Crystal record: CdHg3Te4 (Pm-3m)

This crystal was built from GeTe (Fm-3m) by replacing Ge by Cd, then replacing 75% of the Cd by Hg in an ordered pattern.

How was it computed?
LDA: plane-wave DFT (VASP), gave the structure
PET-OMat-S: machine-learned potential, relaxed for itself

Computing times, on virtual CPUs of a shared server
Method | k-points | One run
LDA (VASP) | 6×6×6 | 72 s on 1 CPU
PET-OMat-S | n/a | under 1 s on 1 CPU
One run is the wall time to compute the 8-atom cell from scratch, at fixed geometry with those k-points, plus any analysis of its bands, orbitals and charges, which differs between methods.

A machine-learned potential finds that this structure, once disturbed, distorts and gains at least 161 meV per atom. LDA: This metal's shear constants change too much with the k-mesh or smearing to give. The density of states is a broadened average over interpolated bands, and can be 20% or more from the value at the Fermi level itself.

Where are the atoms?
The crystal is cubic (Pm-3m). Its primitive cell in extended XYZ format, in Å:
8
Lattice="-5.9561 0 0 0 0 5.9561 0 5.9561 0" pbc="T T T"
Hg 0 0 0
Hg 0 2.978 2.978
Hg -2.978 2.978 0
Cd -2.978 0 2.978
Te -2.978 2.978 2.978
Te -2.978 0 0
Te 0 0 2.978
Te 0 2.978 0

What is known of its stability?
At 0 K, LDA finds no imaginary vibration at the zone centre, though PET-OMat-S finds it unstable, with imaginary vibration in a supercell of 64 atoms (down to 62i cm⁻¹).

What does the calculation predict?
Formation energy (eV/atom): LDA gives −0.127, PET-OMat-S gives −0.069
Volume per atom (Å³): LDA gives 26.41, PET-OMat-S gives 29.00
Bulk modulus (GPa): LDA gives 65, PET-OMat-S gives 49
Density of states within 0.4 eV of E_F (states/eV per atom): LDA gives 0.47

It has no band gap in LDA, and the states at the Fermi level are mainly Te p.